Relaxed structures: CoCu3Al5

Films of CoCu3Al5 with (100) faces were cut to different thicknesses. Each has the bulk's composition, and bare surfaces. Indices refer to the conventional cell of the ordered crystal (I-4m2). On the cubic axes of the simpler crystal in which Al and Co aren't told apart, (100) is of the type {110}. The in-plane lattice was held at the bulk's, and all atoms relaxed.

CoCu3Al5 (I-4m2), spin-polarized, relaxed in r2SCAN (doubtful):
{"group": "I-4m2", "cell": {"a": 3.982, "c": 17.414}, "sites": [["Al", "2c", 0, 0.5, 0.25], ["Al", "4f", 0, 0.5, 0.0809], ["Al", "4f", 0, 0.5, 0.5867], ["Co", "2d", 0, 0.5, 0.75], ["Cu", "2a", 0, 0, 0], ["Cu", "4e", 0, 0, 0.3329]]}

The (100) surface of CoCu3Al5 (I-4m2), 4.0 Å film, spin-polarized, relaxed in PBEsol:
18
Lattice="17.0453 0 0 0 3.9806 0 0 0 14.9903" pbc="T T F"
Al 16.653 0 5.848
Cu 15.226 1.99 6.185
Al 5.854 0 6.436
Al 13.824 0 6.468
Cu 7.325 1.99 6.716
Al 2.021 0 6.971
Cu 11.34 0 7.001
Co 12.722 1.99 6.973
Al 8.785 0 7.289
Al 0.262 1.99 7.701
Co 4.199 0 8.017
Cu 2.817 1.99 7.989
Al 10.544 1.99 8.02
Cu 15.847 0 8.274
Al 5.301 1.99 8.522
Al 14.376 1.99 8.554
Cu 6.704 0 8.805
Al 8.131 1.99 9.142

The (100) surface of CoCu3Al5 (I-4m2), 6.0 Å film, spin-polarized, relaxed in PBEsol:
27
Lattice="17.0453 0 0 0 3.9806 0 0 0 16.9805" pbc="T T F"
Al 5.515 0 5.942
Al 1.797 0 6.079
Cu 3.929 1.99 6.052
Cu 6.904 1.99 6.136
Al 16.174 0 6.696
Al 8.447 0 6.929
Al 13.284 0 7.189
Cu 14.722 1.99 7.194
Co 3.652 0 7.382
Cu 1.097 0 8.49
Cu 6.19 0 8.49
Cu 11.171 0 8.49
Al 2.416 1.99 8.49
Al 4.882 1.99 8.49
Al 7.527 1.99 8.49
Al 10.09 1.99 8.49
Co 12.603 1.99 8.49
Al 16.768 1.99 8.49
Co 3.652 0 9.598
Al 13.284 0 9.791
Cu 14.722 1.99 9.787
Al 8.447 0 10.051
Al 16.174 0 10.285
Cu 6.904 1.99 10.845
Al 1.797 0 10.901
Cu 3.929 1.99 10.928
Al 5.515 0 11.039

The (100) surface of CoCu3Al5 (I-4m2), 6.0 Å film, spin-polarized, relaxed in r2SCAN (doubtful):
27
Lattice="17.42 0 0 0 3.9822 0 0 0 16.9805" pbc="T T F"
Al 5.568 0 5.924
Al 1.848 0 6.079
Cu 4.022 1.991 6.05
Cu 6.9 1.991 6.21
Al 16.589 0 6.712
Al 8.571 0 6.934
Al 13.662 0 7.185
Cu 15.107 1.991 7.189
Co 3.708 0 7.399
Cu 1.138 0 8.49
Cu 6.327 0 8.49
Cu 11.487 0 8.49
Al 2.479 1.991 8.49
Al 4.988 1.991 8.49
Al 7.706 1.991 8.49
Al 10.296 1.991 8.49
Co 12.923 1.991 8.49
Al 17.169 1.991 8.49
Co 3.708 0 9.582
Al 13.662 0 9.796
Cu 15.107 1.991 9.792
Al 8.571 0 10.047
Al 16.589 0 10.269
Cu 6.9 1.991 10.771
Al 1.848 0 10.901
Cu 4.022 1.991 10.93
Al 5.568 0 11.056

The (100) surface of CoCu3Al5 (I-4m2), 8.0 Å film, spin-polarized, relaxed in PBEsol:
36
Lattice="17.0453 0 0 0 3.9806 0 0 0 18.9708" pbc="T T F"
Al 15.851 0 6.23
Al 2.885 0 6.261
Cu 14.459 1.99 6.535
Al 13.012 0 6.572
Cu 4.245 1.99 6.885
Cu 6.868 1.99 7.076
Al 5.539 0 7.332
Cu 10.765 0 7.546
Al 8.283 0 7.741
Cu 0.842 0 7.792
Co 12.318 1.99 7.765
Al 16.554 1.99 7.8
Al 2.183 1.99 8.1
Co 3.465 0 8.637
Al 10.092 1.99 8.726
Cu 14.403 1.99 9.104
Al 12.849 0 9.266
Al 15.84 0 9.494
Al 7.317 1.99 9.477
Al 4.326 1.99 9.705
Cu 5.881 0 9.866
Al 1.569 0 10.245
Co 11.988 1.99 10.334
Al 10.706 0 10.871
Co 3.796 0 11.206
Al 8.031 0 11.171
Cu 9.364 1.99 11.179
Al 16.806 1.99 11.23
Cu 2.242 1.99 11.425
Al 14.062 1.99 11.639
Cu 15.39 0 11.895
Cu 12.768 0 12.086
Cu 5.936 0 12.436
Al 4.489 1.99 12.399
Al 7.328 1.99 12.741
Al 11.407 1.99 12.71
